Computed properties of Li6SbAs (P4/mmm)

Li6SbAs was built from Li3Sb (Fm-3m) by making a 1 + 1 superlattice of Sb and As (001) planes.

Method
VASP relaxed the cell in r2SCAN, with PBE PAW potentials (Li_sv, As, Sb), a 520 eV cutoff, Gaussian smearing of 0.02 eV. That geometry also served for G0W0@PBE (VASP). A copy was also relaxed with PBEsol (GPAW).

Computing times, on virtual CPUs of a shared Intel Xeon server
Method | k-points | One run
r2SCAN (VASP) | 5×5×4 | not given
r2SCAN (GPAW) | 5×5×4 | 45 s on 2 CPUs
PBEsol (GPAW) | 5×5×4 | 29 s on 2 CPUs
r2SCAN+D3(BJ) (GPAW) | 5×5×4 | 47 s on 2 CPUs
PBE0 (PySCF) | 3×3×2 | not given
G0W0@PBE (VASP) | 3×3×2 | not given
One run is the wall time to compute the 8-atom cell from scratch, at fixed geometry with those k-points, plus any analysis of its bands, orbitals and charges, which differs between methods.

The G0W0@PBE gap is rough, as its k-mesh is coarse. Spin-orbit coupling is left out of the properties listed below, though the crystal holds Sb.

Structure
data_Li6SbAs
_symmetry_space_group_name_H-M 'P4/mmm'
_symmetry_Int_Tables_number 123
_cell_length_a 4.464
_cell_length_b 4.464
_cell_length_c 6.335
_cell_angle_alpha 90
_cell_angle_beta 90
_cell_angle_gamma 90
loop_
_atom_site_label
_atom_site_fract_x
_atom_site_fract_y
_atom_site_fract_z
Li1 0.5 0.5 0
Li2 0 0 0.5
Li3 0 0.5 0.2372
As1 0 0 0
Sb1 0.5 0.5 0.5

Properties
Property | r2SCAN | G0W0@PBE | PBEsol
Band gap (eV) | 1.30 | 1.46 | 0.80
Formation energy (eV/atom) | −0.772 | n/a | −0.659
Volume per atom (Å³) | 15.78 | n/a | 15.78
Bulk modulus (GPa) | n/a | n/a | 37
Harmonic-mean electron mass (m_e) | 0.365 | n/a | 0.341
Harmonic-mean hole mass (m_e) | 0.33 | n/a | 0.30

In r2SCAN the gap is nearly direct in this ordered cell; the valence edge is mainly Sb p and As p; the conduction edge is mainly Li s and As s. The hybrid PBE0 in the program PySCF disagrees on the band gap, giving 2.04 eV.

Stability
At 0 K, PBEsol finds it unstable, with imaginary vibration at the zone centre (down to 32i cm⁻¹).